Relaxed structures: NaLiTa2O6

One point defect at a time was put into NaLiTa2O6: Na vacancy; He interstitial. The perfect cell has 40 atoms. Its lattice was held, and the atoms relaxed.

NaLiTa2O6 (R3), relaxed in r2SCAN (VASP):
{"group": "R3", "cell": {"a": 5.286, "c": 14.807}, "sites": [["Li", "3a", 0, 0, 0.3566], ["Na", "3a", 0, 0, 0.6391], ["O", "9b", 0.0124, 0.3741, 0.4258], ["O", "9b", 0.0705, 0.7216, 0.9094], ["Ta", "3a", 0, 0, 0.1491], ["Ta", "3a", 0, 0, 0.8494]]}

A neutral Na vacancy in NaLiTa2O6 (R3), 40-atom cell, spin-polarized, relaxed in r2SCAN (VASP):
{"group": "R3", "cell": {"a": 10.573, "c": 14.807}, "sites": [["Li", "3a", 0, 0, 0.3581], ["Li", "9b", 0.0308, 0.5161, 0.3525], ["Na", "9b", 0.0061, 0.5022, 0.6401], ["O", "9b", 0.0071, 0.7018, 0.5774], ["O", "9b", 0.0102, 0.2108, 0.5793], ["O", "9b", 0.023, 0.3502, 0.0927], ["O", "9b", 0.0241, 0.8496, 0.0944], ["O", "9b", 0.0254, 0.1579, 0.2445], ["O", "9b", 0.1561, 0.6753, 0.0944], ["O", "9b", 0.1657, 0.1502, 0.7572], ["O", "9b", 0.1707, 0.0343, 0.9045], ["Ta", "3a", 0, 0, 0.1499], ["Ta", "3a", 0, 0, 0.8377], ["Ta", "9b", 0.0009, 0.4992, 0.8515], ["Ta", "9b", 0.0034, 0.502, 0.1503]]}

A neutral Na vacancy in NaLiTa2O6 (R3), 40-atom cell, spin-polarized, relaxed in PBEsol (VASP):
{"group": "R3", "cell": {"a": 10.564, "c": 14.876}, "sites": [["Li", "3a", 0, 0, 0.3602], ["Li", "9b", 0.0383, 0.5167, 0.3509], ["Na", "9b", 0.0059, 0.5028, 0.6394], ["O", "9b", 0.0078, 0.7033, 0.5771], ["O", "9b", 0.01, 0.2102, 0.5786], ["O", "9b", 0.0232, 0.3506, 0.0929], ["O", "9b", 0.0255, 0.8513, 0.0953], ["O", "9b", 0.0278, 0.1587, 0.2452], ["O", "9b", 0.1553, 0.6752, 0.0947], ["O", "9b", 0.1647, 0.1493, 0.7573], ["O", "9b", 0.1711, 0.0344, 0.9047], ["Ta", "3a", 0, 0, 0.152], ["Ta", "3a", 0, 0, 0.8386], ["Ta", "9b", 0.0015, 0.5013, 0.1506], ["Ta", "9b", 0.1657, 0.3338, 0.1837]]}

A neutral He interstitial in NaLiTa2O6 (R3), 40-atom cell, relaxed in r2SCAN (VASP):
{"group": "R3", "cell": {"a": 10.573, "c": 14.807}, "sites": [["He", "3a", 0, 0, 0.0021], ["Li", "3a", 0, 0, 0.3613], ["Li", "9b", 0.0056, 0.5077, 0.3578], ["Na", "3a", 0, 0, 0.6338], ["Na", "9b", 0, 0.4998, 0.6399], ["O", "9b", 0.0066, 0.2021, 0.5761], ["O", "9b", 0.0136, 0.7047, 0.5768], ["O", "9b", 0.0151, 0.8424, 0.0986], ["O", "9b", 0.0234, 0.3448, 0.0923], ["O", "9b", 0.0311, 0.1605, 0.2469], ["O", "9b", 0.1532, 0.6722, 0.0937], ["O", "9b", 0.1635, 0.145, 0.7537], ["O", "9b", 0.1722, 0.0279, 0.9018], ["Ta", "3a", 0, 0, 0.1554], ["Ta", "3a", 0, 0, 0.8408], ["Ta", "9b", 0.0005, 0.4956, 0.1477], ["Ta", "9b", 0.1623, 0.8288, 0.1846]]}

A neutral He interstitial in NaLiTa2O6 (R3), 40-atom cell, relaxed in PBEsol (VASP):
{"group": "R3", "cell": {"a": 10.564, "c": 14.876}, "sites": [["He", "3a", 0, 0, 0.0021], ["Li", "3a", 0, 0, 0.3614], ["Li", "9b", 0.0071, 0.5079, 0.3579], ["Na", "3a", 0, 0, 0.6327], ["Na", "9b", 0.1665, 0.3337, 0.9725], ["O", "9b", 0.0066, 0.2035, 0.5763], ["O", "9b", 0.014, 0.706, 0.5766], ["O", "9b", 0.0149, 0.8425, 0.0991], ["O", "9b", 0.0241, 0.3451, 0.0928], ["O", "9b", 0.0325, 0.1605, 0.247], ["O", "9b", 0.1531, 0.6723, 0.094], ["O", "9b", 0.1637, 0.1446, 0.7537], ["O", "9b", 0.172, 0.0285, 0.9015], ["Ta", "3a", 0, 0, 0.1562], ["Ta", "3a", 0, 0, 0.8397], ["Ta", "9b", 0.0005, 0.4957, 0.1485], ["Ta", "9b", 0.1623, 0.8289, 0.1838]]}
